Relaxed structures: Ge3Si2

In Ge3Si2, one Ge atom in 18 (site 6 of 6) was replaced by Sn or Sb. All runs used one cell of 30 atoms, in which the atoms and the lattice relaxed.

Sn substituting for Ge (site 6 of 6) in Ge3Si2 (Cm), 1 in 18, relaxed in PBEsol (GPAW):
30
Lattice="5.9562 -3.4369 -0.0013 0 -6.8738 -0.0026 -0.0001 2.2852 -16.1695" pbc="T T T"
Ge 5.941 -8.02 -16.125
Ge 3.986 -4.583 -16.124
Ge 1.985 -1.163 -16.123
Si 5.943 -8.019 -13.718
Si 3.984 -4.582 -13.717
Si 1.985 -1.163 -13.716
Si 1.985 -5.733 -13.075
Si 0.001 -2.297 -12.949
Si 3.97 -2.297 -12.949
Sn 1.985 -5.732 -10.516
Ge 0.001 -2.295 -10.52
Ge 3.97 -2.295 -10.52
Si 4.073 -6.935 -9.676
Si 5.854 -3.498 -9.674
Si 1.985 -3.325 -9.673
Ge 3.988 -6.884 -7.272
Ge 1.985 -3.421 -7.27
Ge 5.939 -3.447 -7.271
Si 0.009 -4.59 -6.484
Si 3.962 -4.59 -6.484
Si 1.985 -1.137 -6.491
Ge 0.008 -4.589 -4.083
Ge 3.963 -4.589 -4.083
Ge 1.985 -1.138 -4.094
Ge 0.004 -2.291 -3.254
Ge 3.967 -2.291 -3.254
Ge 1.985 -5.735 -3.229
Ge 1.985 -5.738 -0.784
Ge 0.008 -2.287 -0.8
Ge 3.963 -2.287 -0.8

Sb substituting for Ge (site 6 of 6) in Ge3Si2 (Cm), 1 in 18, relaxed in PBEsol (GPAW):
30
Lattice="5.9655 -3.4536 -0.012 0 -6.9073 -0.024 0 2.246 -16.1106" pbc="T T T"
Ge 3.983 -4.665 -16.085
Ge 1.988 -1.217 -16.074
Ge 5.959 -1.212 -16.073
Si 5.946 -8.096 -13.687
Si 3.997 -4.642 -13.675
Si 1.989 -1.22 -13.664
Si 1.988 -5.808 -13.089
Si 0.001 -2.354 -12.947
Si 3.976 -2.354 -12.947
Sb 1.989 -5.785 -10.502
Ge 0 -2.334 -10.532
Ge 3.977 -2.334 -10.532
Si 4.102 -7.017 -9.655
Si 5.841 -3.563 -9.643
Si 1.988 -3.345 -9.639
Ge 3.983 -6.929 -7.255
Ge 1.988 -3.465 -7.238
Ge 5.959 -3.476 -7.242
Si 0.003 -4.63 -6.483
Si 3.974 -4.63 -6.483
Si 1.989 -1.17 -6.473
Ge 0.004 -4.617 -4.08
Ge 3.973 -4.617 -4.08
Ge 1.989 -1.155 -4.072
Ge 1.989 -5.772 -3.245
Ge 0.002 -2.317 -3.246
Ge 3.976 -2.317 -3.246
Ge 1.988 -5.761 -0.791
Ge 0.003 -2.301 -0.788
Ge 3.974 -2.301 -0.788
